Relaxed structures: MgAg2GeS4

The amount of Pb in MgAg2GeS4 was varied, by putting it in place of one Ag atom in cells of 64, 32 and 16 atoms. In each cell the atoms and the lattice relaxed.

MgAg2GeS4 (Pmn21), relaxed in PBEsol:
{"group": "Pmn2_1", "cell": {"a": 7.701, "b": 6.931, "c": 6.521}, "sites": [["Ag", "4b", 0.243, 0.8216, 0.9991], ["Ge", "2a", 0, 0.3272, 0.0158], ["Mg", "2a", 0, 0.649, 0.5225], ["S", "2a", 0, 0.3285, 0.6737], ["S", "2a", 0, 0.6247, 0.1445], ["S", "4b", 0.2364, 0.166, 0.1214]]}

Pb substituting for Ag in MgAg2GeS4 (Pmn21), 12.5% Pb, relaxed in r2SCAN:
32
Lattice="0.01 7.2197 6.7706 -0.0995 -7.0761 6.615 7.6304 0.1318 6.6387" pbc="T T T"
Ag 2.065 1.321 3.315
S 2.013 -1.24 3.736
S -0.039 -4.671 4.578
S 0.06 2.364 4.668
Ag 5.444 -1.138 6.486
Pb 1.343 -0.95 6.463
Ge -0.074 -4.832 6.806
Mg 3.92 2.619 6.843
S 1.823 -5.85 7.394
S 5.867 1.207 7.487
S 3.485 -2.175 7.673
S 1.822 1.582 7.735
Mg 7.564 -2.415 9.972
Ag 5.75 1.301 10.031
Ge 3.909 4.876 10.014
Ge 3.816 -2.236 10.093
Mg -0.024 -2.499 10.289
Ag 1.95 1.316 10.28
S 5.663 6.057 10.753
S 1.935 -1.133 10.854
S 5.72 -1.091 10.881
S 3.746 -4.353 11.025
S 3.901 2.858 10.956
Ag 1.739 -1.102 13.386
Ag 5.77 -0.887 13.39
Mg 3.764 2.816 13.436
Ge 7.602 2.662 13.521
S 5.79 1.536 14.228
S 7.469 4.735 14.273
S 3.81 -2.22 14.408
S 7.381 -2.747 14.487
Ag 5.64 1.504 16.768

Pb substituting for Ag in MgAg2GeS4 (Pmn21), 12.5% Pb, relaxed in PBEsol:
32
Lattice="-0.0148 7.0723 6.6915 -0.0886 -6.9582 6.5665 7.6293 0.097 6.5676" pbc="T T T"
Ag 2.025 1.279 3.293
S 2.006 -1.222 3.697
S -0.042 -4.638 4.522
S 0.054 2.27 4.574
Ag 5.423 -1.188 6.441
Pb 1.341 -0.938 6.398
Mg 3.917 2.547 6.755
S 1.816 -5.796 7.37
S 5.838 1.119 7.427
S 3.492 -2.155 7.627
S 1.816 1.549 7.684
Mg 7.554 -2.416 9.855
Ag 5.75 1.268 9.907
Ge 3.901 4.767 9.905
Ge 3.797 -2.202 10.013
Mg -0.035 -2.434 10.24
Ag 1.931 1.328 10.172
S 5.638 5.966 10.68
S 1.93 -1.078 10.79
S 5.722 -1.078 10.768
S 3.908 2.727 10.83
S 3.752 -4.345 10.885
Ag 5.83 -0.975 13.233
Ge 7.55 -4.679 13.329
Ag 1.746 -1.148 13.276
Mg 3.75 2.692 13.31
Ge 7.585 2.556 13.365
S 5.783 1.406 14.085
S 7.443 4.651 14.077
S 3.822 -2.16 14.236
S 7.36 -2.712 14.365
Ag 5.636 1.463 16.562

Pb substituting for Ag in MgAg2GeS4 (Pmn21), 25% Pb, relaxed in r2SCAN:
16
Lattice="0.1307 -0.152 -6.655 -0.1593 -7.384 -0.1652 -7.694 -0.1729 0.16" pbc="T T T"
Mg -3.662 -4.917 -6.619
Ge -7.621 -5.288 -6.403
S -1.687 -6.34 -5.88
S -3.889 -2.616 -5.753
S -5.673 -6.093 -5.652
S -0.277 -3.121 -5.676
Ag -1.936 -6.3 -3.31
Ge -3.753 -2.658 -3.306
Mg -0.007 -2.82 -3.235
Ag -5.691 -6.396 -3.083
S -5.748 -1.547 -2.698
S -1.864 -1.401 -2.586
S -3.802 -4.833 -2.394
S -7.683 -5.171 -1.97
Ag -2.106 -1.096 -0.108
Pb -6.276 -1.199 0.035

Pb substituting for Ag in MgAg2GeS4 (Pmn21), 25% Pb, relaxed in PBEsol:
16
Lattice="0.1375 -0.1263 -6.612 -0.1159 -7.2554 -0.1375 -7.6632 -0.126 0.1671" pbc="T T T"
Mg -3.607 -4.795 -6.553
Ge -7.576 -5.153 -6.335
S -1.671 -6.265 -5.819
S -3.862 -2.497 -5.697
S -0.307 -3.033 -5.616
S -5.626 -5.934 -5.547
Ag -1.887 -6.13 -3.325
Ge -3.694 -2.554 -3.269
Ag -5.639 -6.202 -3.031
Mg -7.635 -2.884 -3.021
S -5.684 -1.438 -2.661
S -1.806 -1.302 -2.544
S -3.727 -4.741 -2.373
S -7.624 -5.079 -1.956
Ag -2.066 -1.15 -0.107
Pb -6.273 -1.132 0.039
